Relaxed structures: Ga2NP

The amount of C in Ga2NP was varied, by putting it in place of one N atom in cells of 36 and 16 atoms. In each cell the atoms and the lattice relaxed.

C substituting for N in Ga2NP (P3m1), 11.1% C, relaxed in PBEsol (VASP):
{"group": "R3m", "cell": {"a": 10.438, "c": 17.687}, "sites": [["C", "3a", 0, 0, 0.8751], ["Ga", "3a", 0, 0, 0.3198], ["Ga", "3a", 0, 0, 0.6531], ["Ga", "3a", 0, 0, 0.9859], ["Ga", "9b", 0.1089, 0.2178, 0.8444], ["Ga", "9b", 0.1096, 0.5548, 0.8449], ["Ga", "9b", 0.1107, 0.5554, 0.1782], ["Ga", "18c", 0.0005, 0.3324, 0.9854], ["N", "3a", 0, 0, 0.2093], ["N", "3a", 0, 0, 0.5422], ["N", "18c", 0.0003, 0.335, 0.8752], ["P", "9b", 0.1093, 0.5546, 0.3766], ["P", "9b", 0.1102, 0.5551, 0.0441], ["P", "9b", 0.1108, 0.2217, 0.0455]]}

C substituting for N in Ga2NP (P3m1), 25% C, relaxed in PBEsol (VASP):
16
Lattice="-3.4503 -0.0013 5.9703 3.4503 -0.0013 5.9703 -3.4503 5.9852 -0.0016" pbc="T T T"
Ga -1.725 1.032 3.187
Ga -3.416 3.97 3.206
C -1.725 2.982 3.731
N -3.463 5.982 3.732
Ga -1.725 2.987 5.679
Ga -3.462 5.981 5.672
P 1.725 0.983 6.749
P -1.725 0.999 6.802
P -3.434 4.002 6.79
P -0.016 4.002 6.79
Ga -1.725 0.992 9.18
Ga -3.485 3.968 9.176
N -1.725 2.996 9.717
N -3.438 5.98 9.702
Ga -3.439 5.979 11.642
Ga -1.725 3.003 11.668
